Relaxed structures: Sn2GeTe3

Biaxial strain was applied to Sn2GeTe3 in the (11-20) plane. Positive strain is tensile. Indices refer to the conventional cell of the ordered crystal (P-3m1). On the cubic axes of the simpler crystal in which Ge and Sn aren't told apart, (11-20) is of the type {110}. The atoms and the rest of the lattice relaxed, so that the only stress is the imposed one.

Sn2GeTe3 (P-3m1), -2% biaxial strain in the (11-20) plane, relaxed in PBEsol (VASP):
{"group": "C2/m", "cell": {"a": 7.339, "b": 4.399, "c": 10.628, "beta": 90.0}, "sites": [["Ge", "2c", 0, 0, 0.5], ["Sn", "4i", 0.1666, 0.5, 0.1745], ["Te", "2a", 0, 0, 0], ["Te", "4i", 0.1665, 0.5, 0.6505]]}

Sn2GeTe3 (P-3m1), -1% biaxial strain in the (11-20) plane, relaxed in PBEsol (VASP):
{"group": "C2/m", "cell": {"a": 7.413, "b": 4.357, "c": 10.736, "beta": 90.0}, "sites": [["Ge", "2c", 0, 0, 0.5], ["Sn", "4i", 0.1667, 0.5, 0.1744], ["Te", "2a", 0, 0, 0], ["Te", "4i", 0.1664, 0.5, 0.6505]]}

Sn2GeTe3 (P-3m1), +1% biaxial strain in the (11-20) plane, relaxed in PBEsol (VASP):
{"group": "C2/m", "cell": {"a": 7.563, "b": 4.293, "c": 10.953, "beta": 90.0}, "sites": [["Ge", "2c", 0, 0, 0.5], ["Sn", "4i", 0.1666, 0.5, 0.1742], ["Te", "2a", 0, 0, 0], ["Te", "4i", 0.1668, 0.5, 0.6505]]}

Sn2GeTe3 (P-3m1), +2% biaxial strain in the (11-20) plane, relaxed in PBEsol (VASP):
{"group": "C2/m", "cell": {"a": 7.638, "b": 4.266, "c": 11.062, "beta": 90.0}, "sites": [["Ge", "2c", 0, 0, 0.5], ["Sn", "4i", 0.1667, 0.5, 0.1742], ["Te", "2a", 0, 0, 0], ["Te", "4i", 0.1668, 0.5, 0.6506]]}

Sn2GeTe3 (P-3m1), +2% biaxial strain in the (11-20) plane, other dimensions held, relaxed in PBEsol (VASP):
{"group": "C2/m", "cell": {"a": 7.638, "b": 4.323, "c": 11.062, "beta": 90.0}, "sites": [["Ge", "2c", 0, 0, 0.5], ["Sn", "4i", 0.1666, 0.5, 0.1742], ["Te", "2a", 0, 0, 0], ["Te", "4i", 0.1668, 0.5, 0.6506]]}
